Relaxed structures: GdScO3

Films of GdScO3 were cut with (001) or (010) faces. Each has the bulk's composition, and bare surfaces. Indices refer to the conventional cell of the ordered crystal (P21/m). The in-plane lattice was held at the bulk's, and all atoms relaxed.

GdScO3 (P21/m), spin-polarized, relaxed in r2SCAN:
{"group": "P2_1/m", "cell": {"a": 5.972, "b": 3.885, "c": 6.178, "beta": 101.8}, "sites": [["Gd", "2e", 0.4565, 0.25, 0.7523], ["O", "2e", 0.0514, 0.25, 0.6428], ["O", "2e", 0.2949, 0.75, 0.9154], ["O", "2e", 0.3624, 0.25, 0.3492], ["Sc", "2e", 0.0213, 0.25, 0.3002]]}

The (001) surface of GdScO3 (P21/m), 12.0 Å film, spin-polarized, relaxed in PBEsol:
20
Lattice="3.8562 0 0 0 5.9359 0 0 0 23.9872" pbc="T T F"
O 2.892 3.774 6.878
Gd 0.964 2.796 7.633
Sc 2.892 5.372 8.059
O 2.892 1.408 8.154
O 0.964 4.923 8.453
O 0.964 2.685 9.92
O 2.892 5.208 10.15
Gd 2.892 1.56 10.539
Sc 0.964 4.635 10.507
O 0.964 0.458 11.706
O 2.892 3.068 12.282
Gd 0.964 1.965 13.448
Sc 2.892 4.826 13.48
O 0.964 4.253 13.837
O 2.892 0.84 14.068
O 2.892 4.538 15.534
O 0.964 2.117 15.833
Sc 0.964 4.09 15.928
Gd 2.892 0.729 16.354
O 0.964 5.687 17.109

The (001) surface of GdScO3 (P21/m), 12.0 Å film, spin-polarized, relaxed in r2SCAN:
20
Lattice="3.8845 0 0 0 5.9716 0 0 0 23.9872" pbc="T T F"
O 2.913 3.847 6.823
Gd 0.971 2.86 7.581
Sc 2.913 5.454 8.002
O 2.913 1.46 8.104
O 0.971 5.018 8.393
O 0.971 2.762 9.89
O 2.913 5.268 10.107
Gd 2.913 1.61 10.52
Sc 0.971 4.724 10.45
O 0.971 0.498 11.663
O 2.913 3.048 12.324
Gd 0.971 1.937 13.467
Sc 2.913 4.794 13.537
O 0.971 4.25 13.88
O 2.913 0.784 14.097
O 2.913 4.5 15.594
O 0.971 2.087 15.883
Sc 0.971 4.064 15.985
Gd 2.913 0.687 16.406
O 0.971 5.671 17.164

The (010) surface of GdScO3 (P21/m), 7.7 Å film, spin-polarized, relaxed in PBEsol:
20
Lattice="6.1079 0.0004 0 -1.1708 5.8192 0 0 0 18.7843" pbc="T T F"
O 3.771 0.31 6.409
Sc 1.8 0.152 6.598
O 1.742 2.115 6.629
Gd 4.001 2.665 6.719
O -0.527 4.263 6.661
Sc 3.125 5.691 8.315
O 5.185 1.747 8.371
Gd 0.855 3.207 8.368
O 3.195 3.704 8.48
O 1.061 5.542 8.467
O 3.877 0.278 10.317
O 1.743 2.116 10.305
Gd 4.082 2.613 10.416
O -0.248 4.073 10.413
Sc 1.812 0.129 10.469
O 5.464 1.557 12.123
Gd 0.936 3.155 12.065
O 3.195 3.704 12.156
Sc 3.137 5.668 12.187
O 1.166 5.509 12.376

The (010) surface of GdScO3 (P21/m), 7.7 Å film, spin-polarized, relaxed in r2SCAN:
20
Lattice="6.1778 -0.0193 0 -1.2031 5.8492 0 0 0 18.7843" pbc="T T F"
O 3.818 0.293 6.394
Sc 1.836 0.132 6.574
O 1.763 2.102 6.616
O -0.521 4.27 6.624
Gd 4.043 2.671 6.701
Sc 3.131 5.715 8.317
O 5.23 1.745 8.366
Gd 0.859 3.202 8.356
O 3.228 3.724 8.473
O 1.059 5.557 8.458
O 3.916 0.273 10.327
O 1.747 2.106 10.312
Gd 4.116 2.628 10.428
O -0.255 4.085 10.418
Sc 1.843 0.115 10.467
Gd 0.931 3.159 12.083
O 5.496 1.56 12.16
O 3.211 3.728 12.169
Sc 3.139 5.697 12.211
O 1.157 5.537 12.391
